Relaxed structures: CdCl2

Sheets with different numbers of (0001) layers were taken from layered CdCl2, stacked as in the bulk. Each sheet stands free in vacuum, and its atoms and in-plane lattice relaxed.

A sheet of CdCl2 (R-3m), 5 layers, relaxed in r2SCAN+D3(BJ) (VASP):
15
Lattice="3.8336 0 0 -1.9168 3.32 0 0 0 39.1037" pbc="T T F"
Cl 0 2.213 6.367
Cd 0 0 7.816
Cl 1.917 1.107 9.26
Cl 0 0 12.242
Cd 1.917 1.107 13.685
Cl 0 2.213 15.128
Cl 1.917 1.107 18.109
Cd 0 2.213 19.552
Cl 0 0 20.995
Cl 0 2.213 23.975
Cd 0 0 25.418
Cl 1.917 1.107 26.861
Cl 0 0 29.844
Cd 1.917 1.107 31.287
Cl 0 2.213 32.737

A sheet of CdCl2 (R-3m), 5 layers, relaxed in rev-vdW-DF2 (VASP):
15
Lattice="3.8471 0 0 -1.9236 3.3317 0 0 0 39.1037" pbc="T T F"
Cl 0 2.221 6.352
Cd 0 0 7.811
Cl 1.924 1.111 9.267
Cl 0 0 12.229
Cd 1.924 1.111 13.685
Cl 0 2.221 15.14
Cl 1.924 1.111 18.096
Cd 0 2.221 19.552
Cl 0 0 21.008
Cl 0 2.221 23.963
Cd 0 0 25.419
Cl 1.924 1.111 26.875
Cl 0 0 29.836
Cd 1.924 1.111 31.292
Cl 0 2.221 32.752
